HfTaC2 (P4/nmm)

HfTaC2 was modelled from HfZrC2 (P4/nmm; itself made from HfC by substitution) by replacing Zr by Ta.

Method
Structure relaxed by PBEsol in a DFT program. Relaxed separately: the machine-learned potential MACE-MPA-0.

Computing times, on virtual CPUs of a shared Intel Xeon (Granite Rapids) server
Method | k-points | One run
PBEsol | 11×11×4 | 53 s on 1 CPU
r2SCAN | 11×11×4 | 25 s on 1 CPU
MACE-MPA-0 | n/a | under 1 s on 1 CPU
One run is the wall time to compute the 8-atom cell from scratch, at fixed geometry with those k-points, plus any analysis of its bands, orbitals and charges, which differs between methods.

The formation energy's elemental references include diamond-cubic C. The resistivity is only the part that phonons cause in a perfect, ordered crystal, by the Boltzmann equation with harmonic phonons and no thermal expansion. In tests, half of 39 compounds measured 1.2 to 2 times PBEsol's, in part from their defects. A third measured more, carbides often several times as much, and a few somewhat less. Spin-orbit coupling is left out, and can matter with Hf or Ta: in tests with Ta, W, Re, Ir and Pt, leaving it out put the resistivity 4 to 36% low. The mean over directions is the inverse of the mean conductivity, and is near a polycrystal's value.

Structure
The crystal is tetragonal (P4/nmm). Its primitive cell in POSCAR format:
HfTaC2
1.0
3.1959 0 0
0 3.1959 0
0 0 9.0276
C Ta Hf
4 2 2
Direct
0.5 0 0.3688
0 0.5 0.1208
0.5 0 0.8792
0 0.5 0.6312
0.5 0 0.1261
0 0.5 0.8739
0.5 0 0.6257
0 0.5 0.3743

Properties
Method | Formation energy (eV/atom) | Volume per atom (Å³) | Resistivity from phonons at 300 K (mean over directions), in μΩ cm | Bulk modulus (GPa)
PBEsol | −0.855 | 11.53 | 22.4 | 295
MACE-MPA-0 | −0.864 | 11.77 | n/a | 332

It has no band gap in PBEsol, and the states at the Fermi level are mainly Ta d, C p and Hf d.

Experiment
The measured Young's modulus is 549 GPa (Cedillos et al., 2015; one of 2 reports; on samples of about this composition whose sites are disordered), while PBEsol gives 529 GPa.

Stability
At 0 K, PBEsol finds no imaginary vibration in a supercell of 144 atoms.